Relaxed structures: Cd4S3Te

In Cd4S3Te, one S atom in 12 (site 2 of 2) was replaced by P, As or Sb. All runs used one cell of 32 atoms, in which the atoms and the lattice relaxed.

Cd4S3Te (P-4m2), relaxed in r2SCAN+D4:
{"group": "P-4m2", "cell": {"a": 4.284, "c": 11.894}, "sites": [["Cd", "2g", 0, 0.5, 0.3839], ["Cd", "2g", 0, 0.5, 0.8507], ["S", "1c", 0.5, 0.5, 0.5], ["S", "2e", 0, 0, 0.2672], ["Te", "1b", 0.5, 0.5, 0]]}

Cd4S3Te (P-4m2), relaxed in HSE06:
{"group": "P-4m2", "cell": {"a": 4.294, "c": 12.028}, "sites": [["Cd", "2g", 0, 0.5, 0.3835], ["Cd", "2g", 0, 0.5, 0.8516], ["S", "1c", 0.5, 0.5, 0.5], ["S", "2e", 0, 0, 0.2664], ["Te", "1b", 0.5, 0.5, 0]]}

P substituting for S (site 2 of 2) in Cd4S3Te (P-4m2), 1 in 12, relaxed in r2SCAN:
{"group": "I-4m2", "cell": {"a": 8.506, "c": 24.437}, "sites": [["Cd", "8i", 0, 0.2477, 0.0767], ["Cd", "8i", 0, 0.2478, 0.8072], ["Cd", "8i", 0, 0.2529, 0.5742], ["Cd", "8i", 0, 0.2576, 0.3071], ["P", "2c", 0, 0.5, 0.25], ["S", "2d", 0, 0.5, 0.75], ["S", "4e", 0, 0, 0.2515], ["S", "16j", 0.2473, 0.2523, 0.6325], ["Te", "2a", 0, 0, 0], ["Te", "2b", 0, 0, 0.5], ["Te", "4f", 0, 0.5, 0.0022]]}

P substituting for S (site 2 of 2) in Cd4S3Te (P-4m2), 1 in 12, relaxed in PBEsol:
{"group": "I-4m2", "cell": {"a": 8.42, "c": 24.224}, "sites": [["Cd", "8i", 0, 0.2476, 0.0767], ["Cd", "8i", 0, 0.2478, 0.8073], ["Cd", "8i", 0, 0.2531, 0.5741], ["Cd", "8i", 0, 0.2572, 0.3072], ["P", "2c", 0, 0.5, 0.25], ["S", "2d", 0, 0.5, 0.75], ["S", "4e", 0, 0, 0.2515], ["S", "16j", 0.2472, 0.2522, 0.6324], ["Te", "2a", 0, 0, 0], ["Te", "2b", 0, 0, 0.5], ["Te", "4f", 0, 0.5, 0.0023]]}

P substituting for S (site 2 of 2) in Cd4S3Te (P-4m2), 1 in 12, relaxed in r2SCAN+D4:
{"group": "I-4m2", "cell": {"a": 8.473, "c": 24.329}, "sites": [["Cd", "8i", 0, 0.2476, 0.0768], ["Cd", "8i", 0, 0.2477, 0.8071], ["Cd", "8i", 0, 0.253, 0.5742], ["Cd", "8i", 0, 0.2576, 0.3072], ["P", "2c", 0, 0.5, 0.25], ["S", "2d", 0, 0.5, 0.75], ["S", "4e", 0, 0, 0.2517], ["S", "16j", 0.2472, 0.2524, 0.6325], ["Te", "2a", 0, 0, 0], ["Te", "2b", 0, 0, 0.5], ["Te", "4f", 0, 0.5, 0.0023]]}

As substituting for S (site 2 of 2) in Cd4S3Te (P-4m2), 1 in 12, relaxed in r2SCAN:
{"group": "I-4m2", "cell": {"a": 8.53, "c": 24.446}, "sites": [["As", "2c", 0, 0.5, 0.25], ["Cd", "8i", 0, 0.2467, 0.0766], ["Cd", "8i", 0, 0.2487, 0.8073], ["Cd", "8i", 0, 0.2511, 0.3097], ["Cd", "8i", 0, 0.2544, 0.5729], ["S", "2d", 0, 0.5, 0.75], ["S", "4e", 0, 0, 0.2511], ["S", "16j", 0.246, 0.2538, 0.8681], ["Te", "2a", 0, 0, 0], ["Te", "2b", 0, 0, 0.5], ["Te", "4f", 0, 0.5, 0.0032]]}

As substituting for S (site 2 of 2) in Cd4S3Te (P-4m2), 1 in 12, relaxed in PBEsol:
{"group": "I-4m2", "cell": {"a": 8.442, "c": 24.254}, "sites": [["As", "2c", 0, 0.5, 0.25], ["Cd", "8i", 0, 0.2466, 0.0766], ["Cd", "8i", 0, 0.2487, 0.8074], ["Cd", "8i", 0, 0.2506, 0.3098], ["Cd", "8i", 0, 0.2546, 0.5728], ["S", "2d", 0, 0.5, 0.75], ["S", "4e", 0, 0, 0.2511], ["S", "16j", 0.2461, 0.2538, 0.6318], ["Te", "2a", 0, 0, 0], ["Te", "2b", 0, 0, 0.5], ["Te", "4f", 0, 0.5, 0.0033]]}

As substituting for S (site 2 of 2) in Cd4S3Te (P-4m2), 1 in 12, relaxed in r2SCAN+D4:
{"group": "I-4m2", "cell": {"a": 8.498, "c": 24.338}, "sites": [["As", "2c", 0, 0.5, 0.25], ["Cd", "8i", 0, 0.2465, 0.0767], ["Cd", "8i", 0, 0.2486, 0.8072], ["Cd", "8i", 0, 0.2511, 0.3098], ["Cd", "8i", 0, 0.2546, 0.5729], ["S", "2d", 0, 0.5, 0.75], ["S", "4e", 0, 0, 0.2512], ["S", "16j", 0.2459, 0.2539, 0.8681], ["Te", "2a", 0, 0, 0], ["Te", "2b", 0, 0, 0.5], ["Te", "4f", 0, 0.5, 0.0034]]}

Sb substituting for S (site 2 of 2) in Cd4S3Te (P-4m2), 1 in 12, spin-polarized, relaxed in r2SCAN:
{"group": "I-4m2", "cell": {"a": 8.575, "c": 24.511}, "sites": [["Cd", "8i", 0, 0.2383, 0.3149], ["Cd", "8i", 0, 0.2444, 0.0764], ["Cd", "8i", 0, 0.2503, 0.8074], ["Cd", "8i", 0, 0.2579, 0.5704], ["S", "2d", 0, 0.5, 0.75], ["S", "4e", 0, 0, 0.2508], ["S", "16j", 0.2426, 0.2563, 0.8693], ["Sb", "2c", 0, 0.5, 0.25], ["Te", "2a", 0, 0, 0], ["Te", "2b", 0, 0, 0.5], ["Te", "4f", 0, 0.5, 0.0056]]}

Sb substituting for S (site 2 of 2) in Cd4S3Te (P-4m2), 1 in 12, spin-polarized, relaxed in PBEsol:
{"group": "I-4m2", "cell": {"a": 8.485, "c": 24.318}, "sites": [["Cd", "8i", 0, 0.238, 0.3148], ["Cd", "8i", 0, 0.2443, 0.0764], ["Cd", "8i", 0, 0.2502, 0.8075], ["Cd", "8i", 0, 0.258, 0.5704], ["S", "2d", 0, 0.5, 0.75], ["S", "4e", 0, 0, 0.2507], ["S", "16j", 0.2427, 0.2563, 0.8694], ["Sb", "2c", 0, 0.5, 0.25], ["Te", "2a", 0, 0, 0], ["Te", "2b", 0, 0, 0.5], ["Te", "4f", 0, 0.5, 0.0057]]}

Sb substituting for S (site 2 of 2) in Cd4S3Te (P-4m2), 1 in 12, spin-polarized, relaxed in r2SCAN+D4:
{"group": "I-4m2", "cell": {"a": 8.54, "c": 24.409}, "sites": [["Cd", "8i", 0, 0.2382, 0.315], ["Cd", "8i", 0, 0.244, 0.0766], ["Cd", "8i", 0, 0.2502, 0.8073], ["Cd", "8i", 0, 0.2583, 0.5703], ["S", "2d", 0, 0.5, 0.75], ["S", "4e", 0, 0, 0.2509], ["S", "16j", 0.2424, 0.2565, 0.8693], ["Sb", "2c", 0, 0.5, 0.25], ["Te", "2a", 0, 0, 0], ["Te", "2b", 0, 0, 0.5], ["Te", "4f", 0, 0.5, 0.0059]]}
